Computed properties of MgAu2SiS4 (I-42m)

MgAu2SiS4 was modelled from MgCu2SiS4 (I-42m) by replacing Cu by Au.

VASP relaxed the cell in PBEsol, with PBE PAW potentials (Mg, Si, S, Au), a 520 eV cutoff, Gaussian smearing of 0.02 eV. A copy was also relaxed with the hybrid HSE06 (VASP), the machine-learned potential PET-OMat-S and r2SCAN (GPAW).

Computing times, on virtual CPUs of a shared Intel Xeon server
Method | k-points | One run
PBEsol (VASP) | 6×6×6 | not given
r2SCAN (GPAW) | 6×6×6 | 5.2 min on 4 CPUs
DD-r2SCANH (VASP) | 3×3×3 | not given
HSE06 (VASP) | 3×3×3 | not given
PET-OMat-S | n/a | under 1 s on 1 CPU
One run is the wall time to compute the 8-atom cell from scratch, at fixed geometry with those k-points, plus any analysis of its bands, orbitals and charges, which differs between methods. One run of DD-r2SCANH (VASP) leaves out the run for its permittivity. Semilocal runs correct the energies, forces and stresses of HSE06 (VASP) for a coarse k-mesh, and a single run's time leaves them out.

A machine-learned potential finds that this structure, once disturbed, distorts and gains at least 37 meV per atom. The formation energy's elemental references include the S8 molecule. The HSE06 k-mesh is coarse, which can put its gap about 0.05 eV off.

data_MgAu2SiS4
_symmetry_space_group_name_H-M 'I-42m'
_symmetry_Int_Tables_number 121
_cell_length_a 5.536
_cell_length_b 5.536
_cell_length_c 10.86
_cell_angle_alpha 90
_cell_angle_beta 90
_cell_angle_gamma 90
loop_
_atom_site_label
_atom_site_fract_x
_atom_site_fract_y
_atom_site_fract_z
Mg1 0 0 0
Si1 0 0 0.5
S1 0.2754 0.2754 0.1135
Au1 0 0.5 0.25

Mg has 4 S at 2.48 Å; Si has 4 S at 2.15 Å; Au has 4 S at 2.46 Å.

Property | PBEsol | HSE06 | PET-OMat-S | r2SCAN
Band gap (eV) | 0.51 | 1.66 | n/a | 0.97
Formation energy (eV/atom) | −0.505 | −0.563 | −0.492 | −0.593
Volume per atom (Å³) | 20.80 | 21.26 | 21.72 | 21.45
Harmonic-mean electron mass (m_e) | 0.120 | 0.197 | n/a | 0.173
Harmonic-mean hole mass (m_e) | 0.28 | 0.50 | n/a | 0.44
Highest TO phonon at Γ (cm⁻¹) | 475 | n/a | 462 | 483

In PBEsol the gap is direct; the valence edge is mainly Au d and S p; the conduction edge is mainly S s and Au s.

At 0 K, PBEsol finds it unstable, with imaginary vibration at the zone centre (down to 44i cm⁻¹).